Relaxed structures: TaNbC2

In TaNbC2 at 3 GPa, every Nb atom was replaced by V or Ru. Each began in the structure of TaNbC2, and the atoms and the lattice relaxed at 3 GPa within its symmetry.

TaVC2 (P-6m2), at 3 GPa, relaxed in PBEsol (VASP):
{"group": "P-6m2", "cell": {"a": 3.01, "c": 4.987}, "sites": [["C", "2g", 0, 0, 0.2707], ["Ta", "1c", "1/3", "2/3", 0], ["V", "1f", "2/3", "1/3", 0.5]]}

TaRuC2 (P-6m2), at 3 GPa, relaxed in PBEsol (VASP):
{"group": "P-6m2", "cell": {"a": 3.017, "c": 5.175}, "sites": [["C", "2g", 0, 0, 0.2637], ["Ru", "1f", "2/3", "1/3", 0.5], ["Ta", "1c", "1/3", "2/3", 0]]}
